Relaxed structures: Au5Cd8

One point defect at a time was put into Au5Cd8: Cd vacancy (11-fold site); Cd-on-Au antisite (13-fold site). The perfect cell has 26 atoms. Its lattice was held, and the atoms relaxed.

Au5Cd8 (I-43m), relaxed in PBE:
{"group": "I-43m", "cell": {"a": 10.12}, "sites": [["Au", "8c", 0.1753, 0.1753, 0.1753], ["Au", "12e", 0, 0, 0.3591], ["Cd", "8c", 0.1086, 0.1086, 0.8914], ["Cd", "24g", 0.0367, 0.3129, 0.6871]]}

A neutral Cd vacancy (11-fold site) in Au5Cd8 (I-43m), 26-atom cell, relaxed in PBE:
25
Lattice="-5.0602 5.0602 5.0602 5.0602 -5.0602 5.0602 5.0602 5.0602 -5.0602" pbc="T T T"
Cd 1.965 5.48 -1.932
Cd 5.588 2.205 -1.552
Cd 3.115 3.295 -0.239
Au 0.062 6.532 0.05
Cd 1.008 -1.008 1.088
Cd 5.006 1.914 1.595
Au 2.011 1.773 1.911
Au -1.773 8.11 1.911
Cd 5.307 -1.668 1.967
Cd 1.668 4.813 1.967
Cd -0.42 3.096 3.128
Au -3.328 3.328 3.368
Cd 2.855 -0.528 3.508
Au -0.123 0.123 3.518
Cd 3.916 3.835 3.809
Cd 1.766 1.945 4.821
Au 5.162 -1.438 4.956
Au 1.438 4.959 4.956
Au -1.472 4.998 5.11
Cd -1.828 1.828 5.475
Cd 3.813 -3.813 6.014
Au 0.172 -0.172 6.383
Cd 3.146 0.054 6.655
Au -1.691 1.691 8.316
Cd 1.226 1.145 8.869

A neutral Cd-on-Au antisite (13-fold site) in Au5Cd8 (I-43m), 26-atom cell, relaxed in PBE:
{"group": "Fmm2", "cell": {"a": 14.312, "b": 14.312, "c": 10.12}, "sites": [["Au", "4a", 0, 0, 0.3605], ["Au", "8c", 0, 0.165, 0.8193], ["Au", "8d", 0.1795, 0, 0.1782], ["Au", "16e", 0.1768, 0.1825, 0.996], ["Cd", "4a", 0, 0, 0.6389], ["Cd", "8c", 0, 0.1029, 0.1025], ["Cd", "8c", 0, 0.1968, 0.5409], ["Cd", "8d", 0.1173, 0, 0.89], ["Cd", "8d", 0.1858, 0, 0.4689], ["Cd", "16e", 0.129, 0.1708, 0.3151], ["Cd", "16e", 0.181, 0.1472, 0.6892]]}
